CaLaMg4As4 (C2/m)

This crystal was built from CaMg2As2 (P-3m1) by replacing 50% of the Ca by La in an ordered pattern.

Method
Structure relaxed by r2SCAN in the program VASP. Also run on that structure: the hybrid HSE06 (VASP). Relaxed separately: PBEsol (VASP) and the machine-learned potential PET-MAD-S 1.6.

Computing times, on virtual CPUs of a shared Intel Xeon server
Method | k-points | One run
r2SCAN (VASP) | 8×8×8 | not given
r2SCAN (GPAW) | 8×8×8 | 28 min on 8 CPUs
PBEsol (VASP) | 8×8×8 | not given
LAK (VASP) | 8×8×8 | not given
HSE06 (VASP) | 8×8×8 | not given
PET-MAD-S 1.6 | n/a | under 1 s on 1 CPU
One run is the wall time to compute the 10-atom cell from scratch, at fixed geometry with those k-points, plus any analysis of its bands, orbitals and charges, which differs between methods. HSE06 (VASP) takes its exact exchange from every second k-point along each axis.

HSE06 tends to make a metal's bands too wide and its moments too large, so a GGA is often nearer to measurement. The density of states is a broadened average over interpolated bands, and can be 20% or more from the value at the Fermi level itself.

Structure
data_CaLaMg4As4
_symmetry_space_group_name_H-M 'C2/m'
_symmetry_Int_Tables_number 12
_cell_length_a 16.221
_cell_length_b 4.365
_cell_length_c 7.561
_cell_angle_alpha 90
_cell_angle_beta 117.65
_cell_angle_gamma 90
loop_
_atom_site_label
_atom_site_fract_x
_atom_site_fract_y
_atom_site_fract_z
Mg1 0.6836 0 0.0157
Mg2 0.183 0 0.5163
La1 0 0 0
Ca1 0 0.5 0.5
As1 0.1275 0 0.7924
As2 0.6285 0 0.297

Properties
Property | r2SCAN | HSE06 | PBEsol | PET-MAD-S 1.6
Formation energy (eV/atom) | −1.120 | n/a | −0.931 | −1.145
Volume per atom (Å³) | 23.71 | n/a | 23.30 | 23.88
Bulk modulus (GPa) | n/a | n/a | n/a | 56
Density of states within 0.4 eV of E_F (states/eV per atom) | 0.25 | 0.21 | 0.27 | n/a

It has no band gap in r2SCAN. It has none in HSE06 either.

Stability
At 0 K, PET-MAD-S 1.6 finds no imaginary vibration in a supercell of 20 atoms. Its r2SCAN energy of mixing from CaMg2As2 and LaMg2As2 in the P-3m1 structure is +18 meV/atom.